Relaxed structures: NiAuSn8

In NiAuSn8, every Ni atom was replaced by Co, Cu, Pd or Pt. Each began in the structure of NiAuSn8, and the atoms and the lattice relaxed within its symmetry.

CoAuSn8 (C222), relaxed in PBE:
{"group": "C222", "cell": {"a": 6.526, "b": 11.541, "c": 6.513}, "sites": [["Au", "2a", 0, 0, 0], ["Co", "2c", 0, 0.5, 0.5], ["Sn", "8l", 0.1518, 0.3731, 0.1827], ["Sn", "8l", 0.1816, 0.1214, 0.6545]]}
